Relaxed structures: Hf3Ni4Ge2Si2

In Hf3Ni4Ge2Si2, one Si atom in 6 was replaced by Ga or In. All runs used one cell of 33 atoms, in which the atoms and the lattice relaxed.

Hf3Ni4Ge2Si2 (C2/m), relaxed in r2SCAN:
{"group": "C2/m", "cell": {"a": 7.464, "b": 12.718, "c": 3.846, "beta": 121.01}, "sites": [["Ge", "4i", 0.2008, 0.5, 0.2006], ["Hf", "2a", 0, 0, 0], ["Hf", "4h", 0, 0.3712, 0.5], ["Ni", "8j", 0.1989, 0.1809, 0.6988], ["Si", "4g", 0, 0.2134, 0]]}

Hf3Ni4Ge2Si2 (C2/m), relaxed in PBEsol:
{"group": "C2/m", "cell": {"a": 7.433, "b": 12.664, "c": 3.832, "beta": 121.03}, "sites": [["Ge", "4i", 0.2011, 0.5, 0.201], ["Hf", "2a", 0, 0, 0], ["Hf", "4h", 0, 0.3717, 0.5], ["Ni", "8j", 0.1988, 0.1805, 0.6987], ["Si", "4g", 0, 0.2135, 0]]}

Hf3Ni4Ge2Si2 (C2/m), relaxed in HSE06:
{"group": "C2/m", "cell": {"a": 7.464, "b": 12.73, "c": 3.85, "beta": 121.05}, "sites": [["Ge", "4i", 0.2, 0.5, 0.1998], ["Hf", "2a", 0, 0, 0], ["Hf", "4h", 0, 0.3708, 0.5], ["Ni", "8j", 0.1992, 0.1808, 0.699], ["Si", "4g", 0, 0.2135, 0]]}

Hf3Ni4Ge2Si2 (C2/m), relaxed in HISS:
{"group": "C2/m", "cell": {"a": 7.43, "b": 12.684, "c": 3.833, "beta": 121.05}, "sites": [["Ge", "4i", 0.1993, 0.5, 0.1991], ["Hf", "2a", 0, 0, 0], ["Hf", "4h", 0, 0.3705, 0.5], ["Ni", "8j", 0.1992, 0.1806, 0.699], ["Si", "4g", 0, 0.2136, 0]]}

Ga substituting for Si in Hf3Ni4Ge2Si2 (C2/m), 1 in 6, relaxed in r2SCAN:
33
Lattice="-1.9263 -3.2077 6.3692 1.9263 3.2077 6.3692 -7.7054 6.4155 0" pbc="T T T"
Hf -3.856 3.186 1.648
Ni -1.867 1.292 2.298
Ni -5.777 5.139 2.306
Si -7.693 6.41 2.724
Si -1.926 3.208 3.635
Si -5.781 3.206 3.655
Ni 0.014 1.918 4.064
Ni -3.855 1.974 4.102
Ni -7.695 4.481 4.072
Ni -3.867 4.498 4.064
Hf -1.919 0.005 4.72
Hf -5.779 6.416 4.73
Hf -1.926 3.208 6.294
Ge -3.848 -1.286 6.371
Ge -3.857 1.286 6.371
Ge 0.003 1.294 6.371
Hf -9.627 3.208 6.372
Hf -5.783 3.207 6.372
Ge -7.707 5.131 6.372
Ge -3.856 5.122 6.371
Ge -3.851 7.7 6.372
Hf -1.923 0.022 8.017
Hf -5.779 6.416 8.017
Ni -3.912 1.916 8.668
Ni 0.057 1.909 8.678
Ni -7.708 4.484 8.675
Ni -3.909 4.507 8.678
Ga -1.926 3.208 9.05
Si -5.792 3.213 9.093
Si 0.002 0.002 10.024
Ni -5.79 5.142 10.441
Ni -1.924 1.234 10.471
Hf -3.86 3.202 11.09

Ga substituting for Si in Hf3Ni4Ge2Si2 (C2/m), 1 in 6, relaxed in PBEsol:
33
Lattice="-1.9192 -3.1933 6.3408 1.9192 3.1933 6.3408 -7.6767 6.3866 0" pbc="T T T"
Hf -3.842 3.171 1.631
Ni -1.86 1.285 2.284
Ni -5.755 5.116 2.291
Si -7.664 6.381 2.715
Si -5.759 3.191 3.636
Si -1.919 3.193 3.614
Ni 0.012 1.911 4.05
Ni -3.851 4.475 4.05
Ni -3.839 1.964 4.086
Ni -7.667 4.46 4.058
Hf -1.913 0.005 4.709
Hf -5.758 6.387 4.718
Ge -3.833 -1.282 6.343
Ge -3.843 1.282 6.343
Ge 0.003 1.291 6.342
Hf -9.591 3.194 6.344
Hf -5.762 3.193 6.344
Hf -1.919 3.193 6.269
Ge -7.678 5.106 6.343
Ge -3.842 5.096 6.342
Ge -3.837 7.667 6.343
Hf -1.915 0.023 7.972
Hf -5.758 6.387 7.971
Ni -3.897 1.908 8.625
Ni 0.055 1.902 8.635
Ni -7.68 4.464 8.632
Ni -3.894 4.485 8.635
Ga -1.919 3.193 9.012
Si -5.771 3.199 9.055
Si 0.002 0.002 9.977
Ni -1.918 1.229 10.427
Ni -5.768 5.12 10.399
Hf -3.844 3.188 11.049

Ga substituting for Si in Hf3Ni4Ge2Si2 (C2/m), 1 in 6, relaxed in HSE06:
33
Lattice="-1.9285 -3.2073 6.3787 1.9285 3.2073 6.3787 -7.7141 6.4145 0" pbc="T T T"
Hf -3.861 3.189 1.659
Ni -1.867 1.292 2.3
Ni -5.784 5.138 2.307
Si -7.702 6.41 2.727
Si -1.928 3.207 3.643
Si -5.787 3.203 3.664
Ni 0.019 1.913 4.071
Ni -3.861 1.973 4.111
Ni -7.702 4.483 4.078
Ni -3.876 4.502 4.071
Hf -1.918 0.006 4.72
Hf -5.786 6.415 4.727
Hf -1.928 3.207 6.296
Ge -3.853 -1.28 6.38
Ge -3.861 1.28 6.38
Ge 0.004 1.288 6.38
Hf -9.638 3.209 6.382
Hf -5.79 3.206 6.382
Ge -7.714 5.135 6.381
Ge -3.861 5.126 6.38
Ge -3.857 7.694 6.381
Hf -1.925 0.018 8.037
Hf -5.786 6.414 8.038
Ni -3.919 1.915 8.679
Ni 0.06 1.907 8.691
Ni -7.715 4.484 8.686
Ni -3.917 4.508 8.691
Si -5.798 3.212 9.106
Ga -1.928 3.207 9.064
Si 0.002 0.004 10.042
Ni -1.924 1.235 10.49
Ni -5.798 5.138 10.457
Hf -3.868 3.201 11.098

In substituting for Si in Hf3Ni4Ge2Si2 (C2/m), 1 in 6, relaxed in r2SCAN:
33
Lattice="-1.9393 -3.218 6.3994 1.9393 3.218 6.3994 -7.764 6.4401 0" pbc="T T T"
Hf -3.908 3.186 1.65
Ni -1.771 1.321 2.284
Ni -5.816 5.155 2.328
Si -7.721 6.424 2.754
Si -1.942 3.219 3.589
Si -5.829 3.217 3.685
Ni 0.021 1.915 4.084
Ni -7.738 4.495 4.112
Ni -3.904 4.524 4.084
Ni -3.878 2.036 4.168
Hf -1.888 0.001 4.765
Hf -5.824 6.439 4.764
Hf -1.942 3.219 6.181
Ge -3.874 -1.28 6.398
Ge -3.888 1.283 6.398
Ge 0.015 1.312 6.405
Hf -9.688 3.231 6.409
Hf -5.838 3.212 6.409
Ge -3.898 5.127 6.405
Ge -7.754 5.153 6.417
Ge -3.893 7.726 6.417
Hf -1.915 0.035 8.05
Hf -5.824 6.439 8.068
Ni -4.052 1.9 8.683
Ni 0.153 1.882 8.723
Ni -7.771 4.506 8.727
Ni -4.037 4.557 8.723
In -1.942 3.219 9.022
Si -5.866 3.237 9.153
Si -7.758 6.444 10.084
Ni -5.849 5.166 10.512
Ni -1.945 1.185 10.567
Hf -3.935 3.22 11.164

In substituting for Si in Hf3Ni4Ge2Si2 (C2/m), 1 in 6, relaxed in PBEsol:
33
Lattice="-1.9319 -3.2025 6.3713 1.9319 3.2025 6.3713 -7.7345 6.4092 0" pbc="T T T"
Hf -3.893 3.165 1.634
Ni -1.763 1.311 2.269
Ni -5.792 5.13 2.313
Si -7.69 6.392 2.746
Si -1.934 3.204 3.568
Si -5.806 3.202 3.667
Ni 0.019 1.908 4.069
Ni -7.709 4.472 4.099
Ni -3.887 4.5 4.069
Ni -3.861 2.024 4.152
Hf -1.886 0.001 4.752
Hf -5.801 6.408 4.754
Hf -1.934 3.204 6.158
Ge -3.858 -1.277 6.372
Ge -3.874 1.279 6.372
Ge 0.015 1.309 6.375
Hf -9.649 3.216 6.383
Hf -5.817 3.196 6.383
Ge -7.725 5.128 6.388
Ge -3.883 5.099 6.375
Ge -3.878 7.689 6.388
Hf -1.907 0.04 8.005
Hf -5.801 6.408 8.023
Ni -4.037 1.894 8.641
Ni 0.152 1.875 8.679
Ni -7.743 4.485 8.684
Ni -4.02 4.533 8.679
In -1.934 3.204 8.984
Si -5.845 3.223 9.117
Si -7.729 6.413 10.038
Ni -1.939 1.181 10.524
Ni -5.825 5.142 10.47
Hf -3.914 3.204 11.123

In substituting for Si in Hf3Ni4Ge2Si2 (C2/m), 1 in 6, relaxed in HSE06:
33
Lattice="-1.9408 -3.2176 6.4078 1.9408 3.2176 6.4078 -7.7701 6.4393 0" pbc="T T T"
Hf -3.912 3.192 1.659
Ni -1.773 1.322 2.288
Ni -5.821 5.154 2.329
Si -7.729 6.424 2.756
Si -1.943 3.219 3.596
Si -5.833 3.212 3.693
Ni 0.026 1.91 4.089
Ni -7.74 4.498 4.118
Ni -3.912 4.528 4.089
Ni -3.88 2.032 4.174
Hf -1.888 -0.001 4.764
Hf -5.828 6.439 4.76
Hf -1.943 3.219 6.187
Ge -3.878 -1.276 6.407
Ge -3.889 1.279 6.407
Ge 0.015 1.305 6.414
Hf -9.696 3.231 6.417
Hf -5.841 3.211 6.417
Ge -3.901 5.133 6.414
Ge -7.758 5.157 6.424
Ge -3.898 7.72 6.424
Hf -1.915 0.028 8.067
Hf -5.828 6.439 8.088
Ni -4.054 1.899 8.695
Ni 0.153 1.881 8.733
Ni -7.776 4.506 8.737
Ni -4.039 4.557 8.733
In -1.943 3.219 9.034
Si -5.868 3.236 9.164
Si 0.006 0.008 10.1
Ni -5.857 5.162 10.526
Ni -1.947 1.189 10.582
Hf -3.939 3.221 11.171

In substituting for Si in Hf3Ni4Ge2Si2 (C2/m), 1 in 6, relaxed in HISS:
33
Lattice="-1.9317 -3.2038 6.3822 1.9317 3.2038 6.3822 -7.7336 6.4117 0" pbc="T T T"
Hf -3.894 3.181 1.655
Ni -1.767 1.316 2.277
Ni -5.794 5.132 2.318
Si -7.694 6.397 2.746
Si -1.934 3.205 3.583
Si -5.805 3.197 3.677
Ni 0.027 1.901 4.074
Ni -7.703 4.479 4.102
Ni -3.895 4.51 4.074
Ni -3.863 2.021 4.159
Hf -1.878 -0.001 4.742
Hf -5.801 6.411 4.738
Hf -1.934 3.205 6.164
Ge -3.861 -1.266 6.382
Ge -3.871 1.269 6.382
Ge 0.015 1.295 6.388
Hf -9.651 3.217 6.391
Hf -5.814 3.197 6.391
Ge -7.721 5.139 6.397
Ge -3.883 5.116 6.388
Ge -3.881 7.683 6.397
Hf -1.905 0.025 8.037
Hf -5.801 6.411 8.058
Ni -4.033 1.891 8.659
Ni 0.152 1.873 8.696
Ni -7.739 4.486 8.7
Ni -4.019 4.537 8.696
In -1.934 3.205 9
Si -5.839 3.221 9.128
Si 0.006 0.009 10.06
Ni -1.937 1.186 10.541
Ni -5.83 5.139 10.485
Hf -3.922 3.208 11.124
